Relaxed structures from a DFT study of O on Ge's site in GeSi (F-43m)

They can include metastable forms and reference structures, such as a clean host or a free molecule. Learned potentials proposed many of the starting structures, and made any amorphous part.

A periodic cell (Ge26OSi27, charge -3, net moment 1 μB), relaxed in DD-RSH-CAM:
54
Lattice="-8.3202 0 8.3202 0 8.3202 8.3202 -8.3202 8.3202 0" pbc="T T T"
Ge -5.514 5.515 0.022
Ge -5.497 2.724 2.821
Ge -8.299 5.513 2.809
Si -6.913 7.018 4.09
Si -9.694 9.733 4.09
Si -4.153 4.217 4.167
Ge -2.807 2.725 5.513
Ge -5.52 5.658 5.531
Ge -8.322 8.346 5.522
Ge -8.327 13.836 5.532
Ge -8.341 2.78 5.64
Si -6.893 4.24 6.909
Si -9.713 6.968 6.928
Si -4.078 7.017 6.924
Si -12.55 9.731 6.946
Si -6.915 9.722 6.932
Si -9.739 12.443 6.901
Ge -11 2.777 8.297
Ge -8.312 5.581 8.328
Ge -11.118 8.345 8.319
Ge -5.505 8.345 8.337
Ge -8.311 11.1 8.329
Ge -11.11 13.833 8.312
O -8.313 15.356 8.332
Ge -5.624 2.774 8.358
Si -15.621 9.626 9.34
Si -9.481 15.142 9.497
Si -9.731 4.24 9.746
Si -12.55 7.018 9.729
Si -6.913 6.968 9.728
Si -9.708 9.722 9.726
Si -4.074 9.731 9.71
Si -12.502 12.472 9.716
Si -6.884 12.446 9.757
Ge -14.024 8.535 10.937
Ge -8.281 2.779 11.017
Ge -10.933 16.562 10.952
Ge -11.108 5.658 11.12
Ge -8.302 8.346 11.137
Ge -11.111 11.089 11.13
Ge -13.835 13.896 11.126
Si -12.471 9.632 12.49
Si -15.245 12.475 12.461
Si -9.697 12.474 12.518
Si -12.472 15.361 12.486
Si -9.715 7.016 12.563
Si -6.928 9.734 12.566
Ge -13.831 11.09 13.85
Ge -11.11 13.895 13.849
Ge -10.922 8.531 14.039
Ge -14.007 16.56 14.024
Si -12.442 12.474 15.263
Si -15.466 15.148 15.484
Si -9.325 9.631 15.634

A periodic cell (Ge26OSi27), relaxed in HSE06:
54
Lattice="-8.3202 0 8.3202 0 8.3202 8.3202 -8.3202 8.3202 0" pbc="T T T"
Ge -5.5 2.722 2.823
Si -6.963 7.01 4.079
Si -9.724 9.724 4.085
Si -4.168 4.223 4.153
Ge -2.837 2.723 5.484
Ge -0.055 5.469 5.51
Ge -11.103 5.583 5.538
Ge -5.5 5.704 5.484
Ge -8.335 8.364 5.506
Ge -8.254 2.866 5.6
Si -6.896 4.36 6.881
Si -9.733 7.006 6.909
Si -4.096 7.011 6.948
Si -12.557 9.722 6.915
Si -6.934 9.722 6.919
Si -9.761 12.395 6.879
Ge -5.611 2.867 8.236
Ge -2.812 5.469 8.264
Ge -8.329 5.655 8.313
Ge -11.136 8.365 8.306
Ge -5.521 8.365 8.321
Ge -8.327 11.087 8.314
O -8.329 15.449 8.314
Ge -11.043 2.864 8.389
Ge -5.523 13.788 8.361
Si -15.661 9.88 9.298
Si -9.487 15.051 9.471
Si -9.762 4.36 9.745
Si -12.563 7.012 9.679
Si -6.924 7.006 9.717
Si -9.723 9.722 9.707
Si -4.1 9.722 9.711
Si -6.894 12.396 9.748
Si -12.524 12.478 9.722
Ge -14.061 8.448 10.902
Ge -10.961 16.577 10.947
Ge -8.403 2.869 11.028
Ge -5.553 5.584 11.089
Ge -11.159 5.705 11.14
Ge -8.321 8.365 11.12
Ge -11.114 11.094 11.1
Ge -8.282 13.787 11.118
Si -15.24 12.478 12.439
Si -9.693 7.009 12.545
Si -12.491 9.692 12.471
Si -6.932 9.723 12.543
Si -9.735 12.477 12.51
Si -12.487 15.298 12.474
Ge -13.862 11.095 13.848
Ge -10.919 8.442 14.042
Ge -14.016 16.575 14
Si -12.45 12.477 15.227
Si -15.49 15.051 15.477
Si -9.317 9.871 15.646

A periodic cell (Ge26OSi27, charge -1, net moment 1 μB), relaxed in DD-RSH-CAM:
54
Lattice="-8.3202 0 8.3202 0 8.3202 8.3202 -8.3202 8.3202 0" pbc="T T T"
Ge -2.751 2.788 0.063
Ge -5.72 8.339 2.629
Ge -5.527 2.743 2.815
Ge -0.042 2.792 2.778
Ge -2.809 5.626 2.825
Si -6.971 6.919 4.117
Si -9.727 9.685 4.149
Si -4.16 4.183 4.183
Ge -5.513 5.623 5.543
Ge -8.326 8.299 5.543
Ge -11.114 11.057 5.548
Ge -8.278 2.785 5.597
Ge -5.528 11.012 5.563
Ge -8.274 13.788 5.589
Ge -2.585 8.318 5.758
Si -6.899 4.244 6.927
Si -9.722 6.936 6.946
Si -12.516 9.684 6.931
Si -9.712 12.421 6.949
Si -4.085 6.914 7.005
Si -6.929 9.656 6.962
Ge -5.566 2.786 8.302
Ge -8.318 5.571 8.346
Ge -11.128 8.3 8.338
Ge -8.317 11.04 8.348
Ge -5.579 13.81 8.299
O -8.321 1.051 8.354
Ge -5.509 8.297 8.357
Ge -11.064 13.793 8.392
Si -15.506 9.813 9.483
Si -9.593 15.236 9.626
Si -12.556 6.924 9.692
Si -6.913 6.932 9.749
Si -9.706 9.657 9.733
Si -12.482 12.414 9.747
Si -6.929 12.432 9.739
Si -9.74 4.246 9.763
Si -4.121 9.689 9.757
Ge -11.103 11.009 11.139
Ge -13.86 13.819 11.12
Ge -8.365 13.796 11.106
Ge -11.034 16.549 11.062
Ge -8.308 8.297 11.151
Si -12.471 9.602 12.516
Si -6.908 9.689 12.538
Si -15.235 12.415 12.497
Si -9.72 12.418 12.522
Si -12.477 15.226 12.5
Si -9.662 6.912 12.573
Ge -11.097 13.827 13.893
Ge -13.918 16.549 13.938
Si -12.476 12.427 15.27
Si -15.372 15.246 15.37
Si -9.452 9.795 15.533

A periodic cell (Ge26OSi27, charge -1, atomic moments summing to 0.5 μB), relaxed in r2SCAN:
54
Lattice="-8.3202 0 8.3202 0 8.3202 8.3202 -8.3202 8.3202 0" pbc="T T T"
Si -4.162 4.168 4.134
Si -6.967 6.918 4.072
Si -9.728 9.678 4.107
Ge -2.792 2.736 5.503
Ge -8.284 2.782 5.536
Ge -5.519 5.611 5.489
Ge -8.328 8.294 5.498
Ge -5.535 11.036 5.512
Ge -8.282 13.802 5.539
Si -6.9 4.225 6.873
Si -9.724 6.922 6.897
Si -4.099 6.913 6.941
Si -12.51 9.68 6.887
Si -6.929 9.662 6.904
Si -9.716 12.43 6.9
O -8.32 1.061 8.296
Ge -11.078 2.781 8.332
Ge -5.562 2.78 8.252
Ge -8.321 5.555 8.294
Ge -11.122 8.297 8.29
Ge -5.521 8.295 8.302
Ge -8.322 11.046 8.293
Ge -11.072 13.807 8.334
Ge -5.576 13.812 8.254
Si -15.49 9.808 9.446
Si -12.547 6.917 9.648
Si -9.615 15.23 9.584
Si -9.743 4.227 9.715
Si -6.921 6.921 9.695
Si -9.712 9.664 9.686
Si -4.134 9.685 9.701
Si -12.488 12.423 9.686
Si -6.932 12.434 9.686
Ge -14.02 8.337 10.915
Ge -8.361 13.811 11.046
Ge -11.05 16.559 11.02
Ge -8.364 2.78 11.053
Ge -11.129 5.611 11.096
Ge -8.315 8.295 11.094
Ge -11.105 11.035 11.084
Ge -5.535 11.061 11.082
Ge -13.863 13.822 11.07
Si -15.249 12.422 12.443
Si -9.675 6.911 12.515
Si -12.477 9.628 12.461
Si -6.918 9.684 12.482
Si -9.712 12.429 12.465
Si -12.484 15.229 12.452
Ge -11.101 13.826 13.837
Ge -13.916 16.56 13.885
Ge -10.933 8.323 14.002
Si -12.473 12.429 15.226
Si -15.357 15.228 15.315
Si -9.472 9.797 15.463
